Crystal record: Ge4As7N (R3)

This crystal was built from SiN2 (Pa-3) by replacing 87.5% of the N by As in an ordered pattern, then replacing Si by Ge.

We optimised the atoms and lattice with plane-wave r2SCAN in our DFT code, keeping the symmetry. For comparison we relaxed it with the hybrid HSE06 (our DFT code), PBEsol (our DFT code) and the machine-learned potential PET-OMat-S.

Computing times, on virtual CPUs of a shared AMD EPYC server
Method | k-points | One run
r2SCAN (our DFT code) | 6×6×6 | 3.1 min on 1 CPU
PBEsol (our DFT code) | 6×6×6 | 2.1 min on 1 CPU
r2SCAN+rVV10 (our DFT code) | 6×6×6 | 84 s on 1 CPU
HSE06 (our DFT code) | 6×6×6 | 1.9 min on 12 CPUs
HSEsol (our DFT code) | 6×6×6 | 2.7 min on 8 CPUs
PET-OMat-S | n/a | under 1 s on 1 CPU
One run is the wall time to compute the 12-atom cell from scratch, at fixed geometry with those k-points, plus any analysis of its bands, orbitals and charges, which differs between methods.

A machine-learned potential finds that this structure, once disturbed, distorts and gains at least 29 meV per atom. HSE06 tends to make a metal's bands too wide and its moments too large, so a GGA is often nearer to measurement. The density of states is a broadened average over interpolated bands, and can be 20% or more from the value at the Fermi level itself.

data_Ge4As7N
_symmetry_space_group_name_H-M 'R3'
_symmetry_Int_Tables_number 146
_cell_length_a 8.623
_cell_length_b 8.623
_cell_length_c 10.808
_cell_angle_alpha 90
_cell_angle_beta 90
_cell_angle_gamma 120
loop_
_atom_site_label
_atom_site_fract_x
_atom_site_fract_y
_atom_site_fract_z
N1 0 0 0.4043
As1 0 0 0.583
As2 0.4027 0.0838 0.2001
As3 0.2543 0.2394 0.1307
Ge1 0 0 0.9944
Ge2 0.0636 0.5303 0.0087

At 0 K, r2SCAN finds no imaginary vibration at the zone centre, though PBEsol finds it unstable against strain. In r2SCAN it is unstable against its elements.

Formation energy (eV/atom): r2SCAN gives 0.257, HSE06 gives 0.280, PBEsol gives 0.190, PET-OMat-S gives 0.218
Volume per atom (Å³): r2SCAN gives 19.33, HSE06 gives 18.97, PBEsol gives 19.00, PET-OMat-S gives 20.34
Density of states within 0.4 eV of E_F (states/eV per atom): r2SCAN gives 0.35, HSE06 gives 0.28, PBEsol gives 0.38
Highest phonon at Γ (cm⁻¹): r2SCAN gives 487, PBEsol gives 481, PET-OMat-S gives 491

It has no band gap in r2SCAN. It has none in HSE06 or HSEsol either. VdW-DF2 in the program VASP disagrees on the volume per atom, giving 24.07 Å³.